Relaxed structures: WTe2

In WTe2, one W atom in 8 was replaced by Ca, Ni or Pt. All runs used one cell of 24 atoms, in which the atoms and the lattice relaxed.

Ca substituting for W in WTe2 (P63/mmc), 1 in 8, relaxed in r2SCAN+rVV10:
{"group": "P-6m2", "cell": {"a": 7.178, "c": 14.315}, "sites": [["Ca", "1a", 0, 0, 0], ["Te", "2g", 0, 0, 0.376], ["Te", "2i", "2/3", "1/3", 0.1076], ["Te", "6n", 0.1728, 0.3457, 0.1395], ["Te", "6n", 0.5002, 0.0003, 0.3755], ["W", "1f", "2/3", "1/3", 0.5], ["W", "3j", 0.0599, 0.53, 0], ["W", "3k", 0.167, 0.3341, 0.5]]}

Ca substituting for W in WTe2 (P63/mmc), 1 in 8, relaxed in rVV10:
{"group": "P-6m2", "cell": {"a": 7.29, "c": 14.379}, "sites": [["Ca", "1a", 0, 0, 0], ["Te", "2g", 0, 0, 0.3746], ["Te", "2i", "2/3", "1/3", 0.1092], ["Te", "6n", 0.1722, 0.3445, 0.1413], ["Te", "6n", 0.5002, 0.0005, 0.3737], ["W", "1f", "2/3", "1/3", 0.5], ["W", "3j", 0.0617, 0.5308, 0], ["W", "3k", 0.1672, 0.3344, 0.5]]}

Ni substituting for W in WTe2 (P63/mmc), 1 in 8, spin-polarized, relaxed in r2SCAN+rVV10:
24
Lattice="7.0923 0.0458 0 -3.5065 6.0716 0.0003 -0.0001 0.0006 14.3678" pbc="T T T"
Te 3.609 4.12 1.521
Te 5.207 0.994 1.808
Te 1.749 1.096 1.989
Te 0.06 4.025 1.992
Ni -0.287 1.868 3.606
W 3.656 2.38 3.604
W -2.008 4.928 3.605
W 2.127 5.032 3.606
Te 1.75 1.096 5.221
Te 0.059 4.026 5.221
Te 5.205 0.994 5.403
Te 3.61 4.12 5.689
Te 0.006 2.04 8.975
Te 3.552 2.062 8.993
Te -1.735 5.083 8.988
Te 1.798 5.1 8.993
W 1.771 1.045 10.79
W 5.333 1.068 10.79
W 0.026 4.066 10.79
W 3.581 4.104 10.79
Te 0.006 2.04 12.604
Te 3.552 2.062 12.586
Te -1.735 5.083 12.592
Te 1.798 5.099 12.586

Pt substituting for W in WTe2 (P63/mmc), 1 in 8, relaxed in r2SCAN+rVV10:
24
Lattice="7.059 -0.013 0 -3.5408 6.1701 0 0 0 14.3385" pbc="T T T"
Te -0.023 4.212 1.456
Te 5.353 0.923 1.843
Te 1.727 0.97 1.831
Te 3.534 4.101 1.921
W 3.554 1.951 3.583
Pt -0.23 2.473 3.583
W 1.413 4.976 3.583
W -1.441 5.054 3.583
Te 3.534 4.101 5.245
Te 5.353 0.923 5.322
Te 1.727 0.97 5.334
Te -0.023 4.212 5.71
Te 3.523 2.05 8.932
Te -0.006 2.052 8.963
Te -1.785 5.144 8.96
Te 1.759 5.14 8.96
W 1.774 1.029 10.752
W 5.273 1.024 10.752
W -0.013 4.111 10.752
W 3.517 4.084 10.752
Te -0.006 2.052 12.541
Te -1.785 5.144 12.544
Te 1.759 5.14 12.544
Te 3.523 2.05 12.571

Pt substituting for W in WTe2 (P63/mmc), 1 in 8, relaxed in rVV10:
24
Lattice="7.1751 -0.0114 0 -3.5974 6.2761 0 0 0 14.3831" pbc="T T T"
Te -0.015 4.294 1.421
Te 5.442 0.939 1.804
Te 1.766 1.002 1.81
Te 3.601 4.174 1.91
W 3.635 1.974 3.594
Pt -0.253 2.529 3.594
W 1.431 5.076 3.594
W -1.445 5.159 3.594
Te 3.601 4.174 5.278
Te 5.442 0.939 5.383
Te 1.766 1.002 5.378
Te -0.015 4.294 5.766
Te 3.576 2.078 8.929
Te -0.012 2.081 8.968
Te -1.821 5.229 8.963
Te 1.786 5.221 8.967
W 1.802 1.043 10.785
W 5.35 1.038 10.785
W 3.573 4.141 10.785
W -0.019 4.177 10.785
Te -0.012 2.081 12.603
Te 3.576 2.078 12.642
Te -1.821 5.229 12.607
Te 1.786 5.221 12.603
